Relaxed structures: HfTiN

One point defect at a time was put into HfTiN: Ti-on-Hf antisite; Hf interstitial. The perfect cell has 36 atoms. Its lattice was held, and the atoms relaxed.

HfTiN (C2/m), relaxed in PBEsol:
{"group": "C2/m", "cell": {"a": 10.787, "b": 3.129, "c": 5.269, "beta": 113.02}, "sites": [["Hf", "4i", 0.1198, 0, 0.3143], ["N", "4i", 0.2498, 0, 0.7547], ["Ti", "4i", 0.1375, 0.5, 0.8265]]}

A neutral Ti-on-Hf antisite in HfTiN (C2/m), 36-atom cell, relaxed in r2SCAN:
36
Lattice="3.329 -4.6999 4.7505 -3.329 -4.6999 -4.7505 7.7587 -4.6999 -4.9551" pbc="T T T"
Ti 5.174 -9.4 -8.217
Hf 1.562 -6.268 -6.306
N 5.51 -9.4 -6.122
N 5.529 -6.27 -6.086
Ti 4.139 -7.845 -5.804
Ti 5.862 -12.535 -4.014
Ti 5.836 -9.4 -4.041
Ti 5.862 -6.264 -4.014
Ti 0.283 -7.831 -3.918
Ti 0.279 -4.7 -3.92
N 4.457 -10.971 -3.73
N 4.457 -7.829 -3.73
N 4.466 -4.7 -3.717
N -1.118 -6.245 -3.617
Hf 8.41 -10.986 -3.509
Hf 8.41 -7.813 -3.509
Hf 2.861 -9.4 -3.406
Hf 2.871 -6.268 -3.404
Hf 4.891 -7.832 -1.555
Hf -0.663 -6.257 -1.462
Hf 4.878 -4.7 -1.542
Hf -0.663 -3.142 -1.462
N 8.858 -7.83 -1.335
N 3.302 -9.4 -1.231
N 3.298 -6.27 -1.232
N 3.298 -3.13 -1.232
Ti 7.468 -6.255 -1.054
Ti 7.484 -9.4 -1.026
Ti 1.907 -7.836 -0.919
Ti 1.91 -4.7 -0.926
Ti 1.907 -1.564 -0.919
Ti 3.612 -6.269 0.832
N 2.211 -7.854 1.133
N 2.226 -4.7 1.143
Hf 6.2 -7.832 1.347
Hf 2.682 -4.7 3.312

A neutral Ti-on-Hf antisite in HfTiN (C2/m), 36-atom cell, relaxed in PBEsol:
36
Lattice="3.3305 -4.6938 4.8514 -3.3305 -4.6938 -4.8514 7.4566 -4.6938 -4.8462" pbc="T T T"
Ti 4.871 -9.388 -8.131
Hf 1.417 -6.259 -6.376
N 5.253 -9.388 -6.074
N 5.268 -6.261 -6.033
Ti 3.909 -7.833 -5.707
Ti 5.639 -12.524 -3.995
Ti 5.614 -9.388 -4.023
Ti 0.21 -7.817 -4.005
Ti 5.639 -6.251 -3.995
Ti 0.211 -4.694 -4.01
N 4.261 -10.958 -3.668
N 4.261 -7.817 -3.668
N -1.165 -6.234 -3.658
N 4.272 -4.694 -3.651
Hf 8.096 -10.971 -3.324
Hf 2.703 -9.388 -3.331
Hf 8.096 -7.805 -3.324
Hf 2.71 -6.26 -3.326
Hf 4.747 -7.822 -1.525
Hf -0.65 -6.253 -1.533
Hf 4.741 -4.694 -1.509
Hf -0.65 -3.135 -1.533
N 3.194 -9.388 -1.189
N 8.599 -7.82 -1.181
N 3.191 -6.262 -1.186
N 3.191 -3.126 -1.186
Ti 7.239 -6.249 -0.855
Ti 7.246 -9.388 -0.831
Ti 1.829 -7.828 -0.831
Ti 1.833 -4.694 -0.834
Ti 1.829 -1.56 -0.831
Ti 3.54 -6.265 0.847
N 2.166 -7.847 1.194
N 2.179 -4.694 1.198
Hf 6.041 -7.822 1.525
Hf 2.685 -4.694 3.33

A neutral Hf interstitial in HfTiN (C2/m), 36-atom cell, relaxed in r2SCAN:
{"group": "C2/m", "cell": {"a": 11.602, "b": 9.4, "c": 10.669, "beta": 120.45}, "sites": [["Hf", "2a", 0, 0, 0], ["Hf", "4i", 0.1141, 0.5, 0.4617], ["Hf", "4i", 0.1216, 0.5, 0.9641], ["Hf", "8j", 0.1177, 0.1671, 0.4694], ["Hf", "8j", 0.1273, 0.1886, 0.957], ["N", "4i", 0.2376, 0, 0.1268], ["N", "4i", 0.2468, 0.5, 0.3706], ["N", "8j", 0.2466, 0.3381, 0.137], ["N", "8j", 0.2487, 0.329, 0.6227], ["Ti", "4i", 0.1365, 0, 0.7262], ["Ti", "4i", 0.1496, 0, 0.2581], ["Ti", "8j", 0.1331, 0.3339, 0.2307], ["Ti", "8j", 0.1403, 0.3354, 0.7294]]}

A neutral Hf interstitial in HfTiN (C2/m), 36-atom cell, relaxed in PBEsol:
{"group": "C2/m", "cell": {"a": 11.769, "b": 9.388, "c": 10.539, "beta": 122.48}, "sites": [["Hf", "2a", 0, 0, 0], ["Hf", "4i", 0.1121, 0.5, 0.4549], ["Hf", "4i", 0.1224, 0.5, 0.9606], ["Hf", "8j", 0.1181, 0.1668, 0.4654], ["Hf", "8j", 0.1257, 0.1847, 0.9498], ["N", "4i", 0.2369, 0, 0.1236], ["N", "4i", 0.2466, 0.5, 0.3716], ["N", "8j", 0.2451, 0.3373, 0.1338], ["N", "8j", 0.247, 0.328, 0.6199], ["Ti", "4i", 0.139, 0, 0.7213], ["Ti", "4i", 0.154, 0, 0.2589], ["Ti", "8j", 0.1343, 0.3329, 0.2254], ["Ti", "8j", 0.1424, 0.3352, 0.7259]]}
